Relaxed structures: Co2ZrSi2

In Co2ZrSi2, every Zr atom was replaced by Sc or Hf. Each began in the structure of Co2ZrSi2, and the atoms and the lattice relaxed within its symmetry.

Co2ZrSi2 (I4/mmm), relaxed in PBE (VASP):
{"group": "I4/mmm", "cell": {"a": 3.743, "c": 9.666}, "sites": [["Co", "4d", 0, 0.5, 0.25], ["Si", "4e", 0, 0, 0.378], ["Zr", "2a", 0, 0, 0]]}

Co2ZrSi2 (I4/mmm), relaxed in r2SCAN (GPAW):
{"group": "I4/mmm", "cell": {"a": 3.727, "c": 9.621}, "sites": [["Co", "4d", 0, 0.5, 0.25], ["Si", "4e", 0, 0, 0.3776], ["Zr", "2a", 0, 0, 0]]}

Co2ScSi2 (I4/mmm), relaxed in PBE (VASP):
{"group": "I4/mmm", "cell": {"a": 3.77, "c": 9.612}, "sites": [["Co", "4d", 0, 0.5, 0.25], ["Sc", "2a", 0, 0, 0], ["Si", "4e", 0, 0, 0.3762]]}

Co2HfSi2 (I4/mmm), relaxed in r2SCAN (GPAW):
{"group": "I4/mmm", "cell": {"a": 3.709, "c": 9.568}, "sites": [["Co", "4d", 0, 0.5, 0.25], ["Hf", "2a", 0, 0, 0], ["Si", "4e", 0, 0, 0.3786]]}
